Relaxed structures: Mn2Co2SiGe

Films of Mn2Co2SiGe with (11-20) faces were cut to different thicknesses. Each has the bulk's composition, and bare surfaces. The in-plane lattice was held at the bulk's, and all atoms relaxed.

The (11-20) surface of Mn2Co2SiGe (P-6m2), 4.0 Å film, spin-polarized, relaxed in PBEsol (GPAW):
12
Lattice="4.9799 0 0 0 6.8922 0 0 0 14.9853" pbc="T T F"
Ge 0 1.35 6.258
Co 2.49 1.064 6.386
Co 0 5.768 6.424
Si 2.49 5.552 6.466
Mn 1.242 3.471 6.781
Mn 3.737 3.471 6.781
Mn 1.242 0.025 8.204
Mn 3.737 0.025 8.204
Si 2.49 2.106 8.519
Co 0 2.322 8.561
Co 2.49 4.51 8.599
Ge 0 4.797 8.727

The (11-20) surface of Mn2Co2SiGe (P-6m2), 6.0 Å film, spin-polarized, relaxed in PBEsol (GPAW):
18
Lattice="4.9799 0 0 0 6.8922 0 0 0 16.9706" pbc="T T F"
Ge 0 1.297 6.254
Si 2.49 5.627 6.44
Co 2.49 1.05 6.534
Co 0 5.847 6.491
Mn 1.257 3.456 6.584
Mn 3.723 3.456 6.584
Co 0 2.227 8.485
Si 2.49 2.246 8.485
Ge 0 4.623 8.485
Co 2.49 4.59 8.485
Mn 1.249 6.887 8.485
Mn 3.731 6.887 8.485
Co 2.49 1.05 10.436
Mn 1.257 3.456 10.387
Mn 3.723 3.456 10.387
Si 2.49 5.627 10.531
Co 0 5.847 10.48
Ge 0 1.297 10.716

The (11-20) surface of Mn2Co2SiGe (P-6m2), 7.9 Å film, spin-polarized, relaxed in PBEsol (GPAW):
24
Lattice="4.9799 0 0 0 6.8922 0 0 0 18.9559" pbc="T T F"
Ge 0 1.318 6.253
Co 2.49 1.036 6.493
Si 2.49 5.599 6.471
Co 0 5.85 6.455
Mn 1.259 3.463 6.596
Mn 3.721 3.463 6.596
Si 2.49 2.283 8.432
Mn 1.253 6.886 8.416
Mn 3.727 6.886 8.416
Co 0 2.266 8.508
Ge 0 4.604 8.456
Co 2.49 4.592 8.588
Co 2.49 1.146 10.368
Co 0 5.712 10.448
Ge 0 1.158 10.5
Mn 1.253 3.44 10.54
Mn 3.727 3.44 10.54
Si 2.49 5.729 10.524
Mn 1.259 0.017 12.36
Mn 3.721 0.017 12.36
Si 2.49 2.153 12.485
Co 0 2.404 12.501
Co 2.49 4.482 12.463
Ge 0 4.764 12.703
